Relaxed structures: Cd3HgZnS5

Films of Cd3HgZnS5 with (11-20) faces were cut to different thicknesses. Each has the bulk's composition, and bare surfaces. Indices refer to the conventional cell of the ordered crystal (R3m). The in-plane lattice was held at the bulk's, and all atoms relaxed.

Cd3HgZnS5 (R3m), relaxed in r2SCAN+D3(BJ)-ATM:
{"group": "R3m", "cell": {"a": 4.068, "c": 50.298}, "sites": [["Cd", "3a", 0, 0, 0.5973], ["Cd", "3a", 0, 0, 0.8034], ["Cd", "3a", 0, 0, 0.999], ["Hg", "3a", 0, 0, 0.4017], ["S", "3a", 0, 0, 0.0491], ["S", "3a", 0, 0, 0.2461], ["S", "3a", 0, 0, 0.452], ["S", "3a", 0, 0, 0.6475], ["S", "3a", 0, 0, 0.8538], ["Zn", "3a", 0, 0, 0.2]]}

The (11-20) surface of Cd3HgZnS5 (R3m), 4.1 Å film, relaxed in HSE06:
20
Lattice="16.9805 -0.0047 0 -0.9871 7.029 0 0 0 15.0263" pbc="T T F"
S 11.118 0.153 6.28
S 4.238 1.757 6.325
S 14.177 2.909 6.258
S 0.2 5.868 6.293
S 6.998 4.365 6.589
Cd 16.378 3.671 7.111
Cd 2.422 6.595 7.102
Hg 13.364 0.708 7.164
Zn 6.278 2.275 7.176
Cd 9.286 5.063 7.223
Cd 9.78 1.548 7.803
Cd 16.871 0.157 7.915
Cd 2.915 3.081 7.924
Hg 12.87 4.223 7.862
Zn 5.785 5.789 7.85
S 7.492 0.85 8.437
S 0.694 2.353 8.734
S 10.624 3.667 8.746
S 3.744 5.271 8.702
S 13.684 6.423 8.769

The (11-20) surface of Cd3HgZnS5 (R3m), 4.1 Å film, relaxed in PBEsol:
20
Lattice="16.8242 0 0 -0.976 6.9506 0 0 0 15.0263" pbc="T T F"
S 14.061 2.874 6.24
S 11.015 0.153 6.27
S 4.204 1.739 6.308
S 0.208 5.8 6.276
S 6.923 4.323 6.581
Cd 16.232 3.635 7.135
Cd 2.4 6.527 7.128
Hg 13.245 0.695 7.183
Zn 6.212 2.256 7.188
Cd 9.192 5.012 7.243
Cd 9.68 1.537 7.783
Hg 12.757 4.17 7.843
Zn 5.724 5.732 7.838
Cd 16.72 0.16 7.892
Cd 2.888 3.052 7.898
S 7.411 0.848 8.445
S 3.716 5.215 8.719
S 0.696 2.325 8.751
S 10.526 3.628 8.756
S 13.573 6.349 8.787

The (11-20) surface of Cd3HgZnS5 (R3m), 4.1 Å film, relaxed in r2SCAN:
20
Lattice="16.985 0.0033 0 -0.984 7.0074 0 0 0 15.0263" pbc="T T F"
S 14.211 2.859 6.237
S 11.119 0.178 6.267
S 4.247 1.771 6.313
S 0.212 5.853 6.278
S 6.991 4.36 6.608
Cd 16.383 3.674 7.125
Cd 2.421 6.596 7.116
Hg 13.368 0.651 7.201
Zn 6.267 2.281 7.182
Cd 9.278 5.079 7.238
Cd 9.77 1.576 7.789
Hg 12.876 4.155 7.825
Zn 5.775 5.784 7.844
Cd 16.875 0.171 7.901
Cd 2.913 3.093 7.91
S 7.483 0.856 8.418
S 0.704 2.349 8.749
S 3.755 5.274 8.713
S 10.627 3.682 8.759
S 13.719 6.363 8.789

The (11-20) surface of Cd3HgZnS5 (R3m), 4.1 Å film, relaxed in r2SCAN+D3(BJ)-ATM:
20
Lattice="16.9289 0.0055 0 -0.9798 6.9775 0 0 0 15.0263" pbc="T T F"
S 14.171 2.834 6.228
S 11.082 0.189 6.26
S 4.23 1.768 6.302
S 0.211 5.829 6.265
S 6.963 4.354 6.595
Cd 16.333 3.658 7.125
Cd 2.414 6.568 7.115
Hg 13.327 0.63 7.21
Zn 6.244 2.279 7.179
Cd 9.246 5.064 7.235
Cd 9.736 1.575 7.791
Hg 12.837 4.118 7.817
Zn 5.754 5.768 7.847
Cd 16.823 0.169 7.901
Cd 2.904 3.079 7.912
S 7.453 0.865 8.431
S 3.74 5.257 8.724
S 0.701 2.34 8.761
S 10.592 3.677 8.766
S 13.681 6.322 8.799

The (11-20) surface of Cd3HgZnS5 (R3m), 6.1 Å film, relaxed in HSE06:
30
Lattice="16.9805 -0.0047 0 -0.9871 7.029 0 0 0 17.0526" pbc="T T F"
S 10.893 0.273 6.322
S 4.204 1.798 6.348
S 14.05 3.15 6.28
S 0.101 5.991 6.325
S 6.896 4.429 6.564
Hg 13.214 0.886 6.784
Cd 16.414 3.664 6.773
Cd 9.281 4.98 6.844
Cd 2.456 6.53 6.778
Zn 6.324 2.261 6.988
S 7.429 0.883 8.526
Cd 9.984 1.232 8.526
S 0.691 2.38 8.526
Cd 3.232 2.727 8.526
S 10.627 3.699 8.526
Hg 13.249 4.067 8.526
S 3.714 5.229 8.526
Zn 6.064 5.464 8.526
S 13.591 6.616 8.526
Cd -0.841 6.904 8.526
Zn 6.324 2.261 10.065
Cd 9.281 4.98 10.208
Hg 13.214 0.886 10.269
Cd 16.414 3.664 10.28
Cd 2.456 6.53 10.275
S 6.896 4.429 10.489
S 10.893 0.273 10.731
S 4.204 1.798 10.704
S 0.101 5.991 10.727
S 14.05 3.15 10.773

The (11-20) surface of Cd3HgZnS5 (R3m), 6.1 Å film, relaxed in PBEsol:
30
Lattice="16.8242 0 0 -0.976 6.9506 0 0 0 17.0526" pbc="T T F"
S 10.778 0.281 6.32
S 4.17 1.793 6.346
S 13.923 3.118 6.267
S 0.092 5.938 6.319
S 6.815 4.387 6.573
Hg 13.09 0.87 6.83
Cd 16.255 3.639 6.826
Cd 2.42 6.476 6.83
Cd 9.18 4.937 6.902
Zn 6.256 2.244 7.042
S 7.366 0.859 8.526
Cd 9.902 1.203 8.526
S 0.708 2.343 8.526
Cd 3.228 2.685 8.526
S 10.552 3.647 8.526
Hg 13.16 3.986 8.526
S 3.695 5.167 8.526
Zn 6.019 5.404 8.526
S 13.491 6.527 8.526
Cd -0.807 6.81 8.526
Zn 6.256 2.244 10.011
Hg 13.09 0.87 10.223
Cd 16.255 3.639 10.227
Cd 9.18 4.937 10.15
Cd 2.42 6.476 10.223
S 6.815 4.387 10.479
S 10.778 0.281 10.732
S 4.17 1.793 10.707
S 0.092 5.938 10.733
S 13.923 3.118 10.786

The (11-20) surface of Cd3HgZnS5 (R3m), 6.1 Å film, relaxed in r2SCAN:
30
Lattice="16.985 0.0033 0 -0.984 7.0074 0 0 0 17.0526" pbc="T T F"
S 10.872 0.277 6.313
S 4.219 1.804 6.34
S 14.062 3.146 6.254
S 0.104 5.981 6.315
S 6.889 4.417 6.576
Hg 13.194 0.888 6.799
Cd 16.42 3.664 6.789
Cd 2.454 6.523 6.798
Cd 9.276 4.964 6.875
Zn 6.315 2.266 7.018
S 7.421 0.879 8.526
Cd 9.979 1.227 8.526
S 0.711 2.37 8.526
Cd 3.252 2.716 8.526
S 10.657 3.683 8.526
Hg 13.311 4.033 8.526
S 3.732 5.216 8.526
Zn 6.068 5.452 8.526
S 13.611 6.602 8.526
Cd -0.828 6.874 8.526
Zn 6.315 2.266 10.034
Cd 9.276 4.964 10.177
Hg 13.194 0.888 10.253
Cd 16.42 3.664 10.263
Cd 2.454 6.523 10.255
S 6.889 4.417 10.476
S 10.872 0.277 10.74
S 4.219 1.804 10.712
S 0.104 5.981 10.737
S 14.062 3.146 10.799

The (11-20) surface of Cd3HgZnS5 (R3m), 6.1 Å film, relaxed in r2SCAN+D3(BJ)-ATM:
30
Lattice="16.9289 0.0055 0 -0.9798 6.9775 0 0 0 17.0526" pbc="T T F"
S 14.011 3.139 6.249
S 10.83 0.284 6.309
S 4.201 1.799 6.337
S 0.099 5.96 6.312
S 6.865 4.406 6.574
Hg 13.152 0.879 6.803
Cd 16.366 3.647 6.789
Cd 2.448 6.49 6.799
Cd 9.25 4.942 6.877
Zn 6.294 2.258 7.018
S 7.397 0.877 8.526
Cd 9.947 1.221 8.526
S 0.71 2.361 8.526
Cd 3.244 2.698 8.526
S 10.63 3.67 8.526
Hg 13.278 4.008 8.526
S 3.722 5.193 8.526
Zn 6.053 5.434 8.526
S 13.569 6.575 8.526
Cd -0.819 6.841 8.526
Zn 6.294 2.258 10.034
Hg 13.152 0.879 10.249
Cd 9.25 4.942 10.176
Cd 16.366 3.647 10.263
Cd 2.448 6.49 10.254
S 6.865 4.406 10.478
S 10.83 0.284 10.744
S 4.201 1.799 10.716
S 0.099 5.96 10.741
S 14.011 3.139 10.804

The (11-20) surface of Cd3HgZnS5 (R3m), 8.1 Å film, relaxed in HSE06:
40
Lattice="16.9805 -0.0047 0 -0.9871 7.029 0 0 0 19.0789" pbc="T T F"
S 14.059 3.059 6.18
S 0.134 5.965 6.248
S 10.935 0.291 6.254
S 4.231 1.79 6.298
S 6.865 4.447 6.623
Hg 13.244 0.821 6.934
Cd 16.354 3.695 6.858
Cd 2.445 6.562 6.874
Cd 9.217 5.081 6.974
Zn 6.288 2.287 7.118
Hg 13.056 4.164 8.167
Cd 9.953 1.314 8.335
Cd 3.141 2.801 8.323
Cd -0.877 6.965 8.316
Zn 6.016 5.547 8.483
S 7.425 0.926 8.597
S 0.636 2.415 8.576
S 10.548 3.765 8.61
S 3.684 5.266 8.607
S 13.596 6.598 8.615
S 11.041 0.251 10.469
S 4.177 1.752 10.472
S 14.09 3.084 10.464
S 6.931 4.44 10.482
S 0.143 5.93 10.503
Zn 6.509 2.032 10.596
Cd 9.46 4.829 10.744
Cd -0.384 3.451 10.763
Cd 2.648 6.316 10.756
Hg 13.55 0.649 10.912
Zn 5.794 5.801 11.961
Cd 9.71 1.566 12.105
Hg 12.75 4.335 12.145
Cd 16.848 0.18 12.221
Cd 2.939 3.048 12.205
S 7.359 0.933 12.456
S 0.627 2.451 12.831
S 10.442 3.806 12.825
S 3.738 5.304 12.781
S 13.565 6.574 12.899

The (11-20) surface of Cd3HgZnS5 (R3m), 8.1 Å film, relaxed in PBEsol:
40
Lattice="16.8242 0 0 -0.976 6.9506 0 0 0 19.0789" pbc="T T F"
S 13.934 3.034 6.177
S 10.825 0.286 6.26
S 4.201 1.776 6.305
S 0.132 5.911 6.252
S 6.789 4.4 6.653
Cd 16.189 3.679 6.924
Cd 2.409 6.507 6.946
Hg 13.109 0.825 6.98
Cd 9.118 5.038 7.058
Zn 6.218 2.267 7.177
Hg 12.955 4.101 8.187
Cd 9.86 1.287 8.337
Cd 3.123 2.765 8.323
Cd -0.856 6.885 8.319
Zn 5.969 5.482 8.508
S 7.355 0.905 8.614
S 0.642 2.39 8.599
S 10.463 3.71 8.64
S 3.662 5.205 8.631
S 13.485 6.529 8.638
S 10.951 0.235 10.439
S 4.15 1.73 10.448
S 13.973 3.054 10.441
S 6.867 4.38 10.465
S 0.154 5.865 10.48
Zn 6.457 2.007 10.571
Cd 9.372 4.763 10.742
Cd -0.368 3.41 10.76
Cd 2.635 6.24 10.756
Hg 13.443 0.625 10.892
Zn 5.73 5.742 11.902
Cd 9.606 1.563 12.021
Cd 2.897 3.032 12.133
Hg 12.621 4.3 12.099
Cd 16.677 0.203 12.155
S 7.277 0.925 12.426
S 0.62 2.436 12.827
S 10.337 3.761 12.819
S 3.713 5.251 12.774
S 13.446 6.509 12.901

The (11-20) surface of Cd3HgZnS5 (R3m), 8.1 Å film, relaxed in r2SCAN:
40
Lattice="16.985 0.0033 0 -0.984 7.0074 0 0 0 19.0789" pbc="T T F"
S 14.078 3.015 6.144
S 10.932 0.308 6.248
S 0.141 5.944 6.239
S 4.251 1.788 6.29
S 6.852 4.439 6.649
Cd 16.346 3.692 6.883
Cd 2.441 6.554 6.906
Hg 13.236 0.792 7.001
Cd 9.198 5.094 7.018
Zn 6.278 2.29 7.148
Hg 13.063 4.167 8.086
Cd 9.949 1.329 8.33
Cd 3.151 2.797 8.31
Cd -0.865 6.935 8.311
Zn 6.017 5.537 8.5
S 7.421 0.927 8.6
S 0.651 2.404 8.584
S 10.56 3.771 8.623
S 3.7 5.256 8.623
S 13.623 6.569 8.664
S 14.115 3.065 10.414
S 11.052 0.267 10.456
S 4.192 1.753 10.456
S 6.929 4.43 10.479
S 0.159 5.908 10.495
Zn 6.509 2.033 10.579
Cd 9.457 4.832 10.748
Cd -0.373 3.431 10.768
Cd 2.659 6.301 10.769
Hg 13.555 0.663 10.993
Zn 5.786 5.794 11.93
Cd 9.69 1.591 12.061
Hg 12.744 4.295 12.078
Cd 16.838 0.188 12.196
Cd 2.933 3.051 12.173
S 7.344 0.935 12.43
S 0.633 2.44 12.84
S 10.44 3.812 12.831
S 3.759 5.292 12.789
S 13.586 6.519 12.935

The (11-20) surface of Cd3HgZnS5 (R3m), 8.1 Å film, relaxed in r2SCAN+D3(BJ)-ATM:
40
Lattice="16.9289 0.0055 0 -0.9798 6.9775 0 0 0 19.0789" pbc="T T F"
S 14.031 2.997 6.14
S 10.896 0.315 6.248
S 0.138 5.921 6.237
S 4.236 1.782 6.287
S 6.827 4.427 6.65
Cd 16.291 3.676 6.89
Cd 2.433 6.524 6.916
Hg 13.194 0.78 7.02
Cd 9.168 5.077 7.029
Zn 6.256 2.283 7.154
Hg 13.022 4.146 8.08
Cd 9.915 1.328 8.329
Cd 3.142 2.784 8.308
Cd -0.86 6.904 8.312
Zn 5.999 5.519 8.504
S 7.397 0.926 8.605
S 0.651 2.395 8.59
S 10.529 3.76 8.633
S 3.689 5.235 8.631
S 13.582 6.538 8.68
S 11.019 0.271 10.446
S 4.179 1.746 10.448
S 14.072 3.049 10.399
S 6.907 4.414 10.474
S 0.161 5.883 10.489
Zn 6.489 2.03 10.575
Cd -0.37 3.415 10.767
Cd 9.426 4.817 10.75
Cd 2.652 6.273 10.771
Hg 13.512 0.657 10.999
Zn 5.766 5.772 11.925
Cd 9.658 1.589 12.05
Hg 12.704 4.269 12.059
Cd 16.781 0.187 12.189
Cd 2.923 3.036 12.163
S 7.317 0.939 12.429
S 0.628 2.432 12.842
S 10.407 3.803 12.831
S 3.746 5.271 12.792
S 13.541 6.486 12.939
